Computed properties of Cd7Sn3 (C2/m)

Cd7Sn3 was built from In7Sn3 (C2/m) by replacing In by Pb, then replacing Pb by Cd.

We optimised the atoms and lattice with plane-wave PBEsol, keeping the symmetry. For comparison we relaxed it with the hybrid HSE06, the machine-learned potential PET-OMat-S and r2SCAN.

Computing times, on virtual CPUs of a shared AMD EPYC server
Method | k-points | One run
PBEsol | 7×7×5 | 76 s on 1 CPU
r2SCAN | 7×7×5 | 44 s on 2 CPUs
HSE06 | 7×7×5 | 71 s on 12 CPUs
PET-OMat-S | n/a | under 1 s on 1 CPU
One run is the wall time to compute the 10-atom cell from scratch, at fixed geometry with those k-points, plus any analysis of its bands, orbitals and charges, which differs between methods.

PBEsol: This metal's shear constants change too much with the k-mesh or smearing to give. HSE06 tends to make a metal's bands too wide and its moments too large, so a GGA is often nearer to measurement. The density of states is a broadened average over interpolated bands, and can be 20% or more from the value at the Fermi level itself.

The crystal is monoclinic (C2/m). Its primitive cell in extended XYZ format, in Å:
10
Lattice="2.2405 8.0916 -0.0049 -2.2405 8.0916 -0.0049 0 -1.3332 6.3186" pbc="T T T"
Cd 0 0 0
Cd 0 2.45 3.769
Cd 0 12.4 2.539
Cd 0 5.509 4.372
Cd 0 9.341 1.936
Cd 0 6.279 1.252
Cd 0 8.571 5.056
Sn 0 -0.667 3.159
Sn 0 3.053 0.627
Sn 0 11.797 5.681

Formation energy (eV/atom): PBEsol gives 0.039, HSE06 gives 0.067, PET-OMat-S gives 0.037, r2SCAN gives 0.103
Volume per atom (Å³): PBEsol gives 22.91, HSE06 gives 24.05, PET-OMat-S gives 24.72, r2SCAN gives 23.66
Bulk modulus (GPa): PBEsol gives 57, PET-OMat-S gives 43, r2SCAN gives 53
Density of states at E_F (states/eV per atom): PBEsol gives 0.37, HSE06 gives 0.33, r2SCAN gives 0.35
Highest phonon at Γ (cm⁻¹): PBEsol gives 117, PET-OMat-S gives 103, r2SCAN gives 110

It has no band gap in PBEsol, and the states at the Fermi level are mainly Sn p, Cd s and Cd p. It has none in HSE06 either.

At 0 K, PBEsol finds no imaginary vibration at the zone centre, though PET-OMat-S finds a vibration that is very soft or unstable. In PBEsol it is unstable against its elements.